Relaxed structures: Fe5Ga3

In Fe5Ga3, a fraction x of the Ga atoms was replaced by Sn. Every composition used one cell of 16 atoms with 6 of these sites, and the atoms and the lattice relaxed.

Fe5Ga3 (Cmmm), spin-polarized, relaxed in PBEsol (VASP):
{"group": "Cmmm", "cell": {"a": 7.096, "b": 7.384, "c": 3.617}, "sites": [["Fe", "2a", 0, 0, 0], ["Fe", "4e", 0.25, 0.25, 0], ["Fe", "4h", 0.242, 0.5, 0.5], ["Ga", "2b", 0, 0.5, 0], ["Ga", "4j", 0, 0.2319, 0.5]]}

Fe5GaSn2 (Cmmm), spin-polarized, relaxed in PBEsol (VASP):
{"group": "Cmmm", "cell": {"a": 6.439, "b": 8.081, "c": 4.151}, "sites": [["Fe", "2a", 0, 0, 0], ["Fe", "4e", 0.25, 0.25, 0], ["Fe", "4h", 0.1961, 0.5, 0.5], ["Ga", "2b", 0, 0.5, 0], ["Sn", "4j", 0, 0.213, 0.5]]}

Fe5Sn3 (Cmmm), spin-polarized, relaxed in PBEsol (VASP):
{"group": "Cmmm", "cell": {"a": 6.172, "b": 8.53, "c": 4.311}, "sites": [["Fe", "2a", 0, 0, 0], ["Fe", "4e", 0.25, 0.25, 0], ["Fe", "4h", 0.2147, 0.5, 0.5], ["Sn", "2b", 0, 0.5, 0], ["Sn", "4j", 0, 0.2201, 0.5]]}
